Computed properties of Zr3C2P (P63/mmc)

The starting structure is a calculated one from the Open Quantum Materials Database.

We optimised the atoms and lattice with plane-wave r2SCAN in our DFT code, keeping the symmetry. For comparison we relaxed it with the hybrid HSE06 (our DFT code) and PBEsol (our DFT code).

Computing times, on virtual CPUs of a shared AMD EPYC server
Method | k-points | One run
r2SCAN (our DFT code) | 11×11×2 | 48 s on 1 CPU
PBEsol (our DFT code) | 11×11×2 | 32 s on 1 CPU
revTPSS (VASP) | 11×11×2 | not given
HSE12s (our DFT code) | 10×10×2 | 44 s on 6 CPUs
HSE06 (our DFT code) | 10×10×2 | 41 s on 6 CPUs
One run is the wall time to compute the 12-atom cell from scratch, at fixed geometry with those k-points, plus any analysis of its bands, orbitals and charges, which differs between methods.

The formation energy's elemental references include diamond-cubic C and orthorhombic P. The resistivity is only the part that phonons cause in a perfect, ordered crystal, by the Boltzmann equation with harmonic phonons and no thermal expansion. In tests, half of 74 compounds measured 1.1 to 2 times r2SCAN's value, or 1.2 to 2.1 times PBEsol's, in part from their defects. A quarter measured more, carbides often several times as much, and a few about a third less than was computed. The mean over directions is the inverse of the mean conductivity, and is near a polycrystal's value. HSE06 tends to make a metal's bands too wide and its moments too large, so a GGA is often nearer to measurement.

The crystal is hexagonal (P63/mmc). Its primitive cell in extended XYZ format, in Å:
12
Lattice="3.4252 0 0 -1.7126 2.9663 0 0 0 17.5788" pbc="T T T"
C 0 1.978 10.171
C 1.713 0.989 7.407
C 1.713 0.989 1.382
C 0 1.978 16.197
P 0 0 4.395
P 0 0 13.184
Zr 0 0 0
Zr 0 0 8.789
Zr 0 1.978 2.6
Zr 1.713 0.989 14.979
Zr 1.713 0.989 11.389
Zr 0 1.978 6.189

Formation energy (eV/atom): r2SCAN gives −1.221, HSE06 gives −1.199, PBEsol gives −1.114
Volume per atom (Å³): r2SCAN gives 14.88, HSE06 gives 14.67, PBEsol gives 14.47
Resistivity from phonons at 300 K (mean over directions), in μΩ cm: r2SCAN gives 23.0, PBEsol gives 25.4
Bulk modulus (GPa): PBEsol gives 200

It has no band gap in r2SCAN, and the states at the Fermi level are mainly Zr d. It has none in HSE12s or HSE06 either.

At 0 K, r2SCAN finds no imaginary vibration in a supercell of 384 atoms.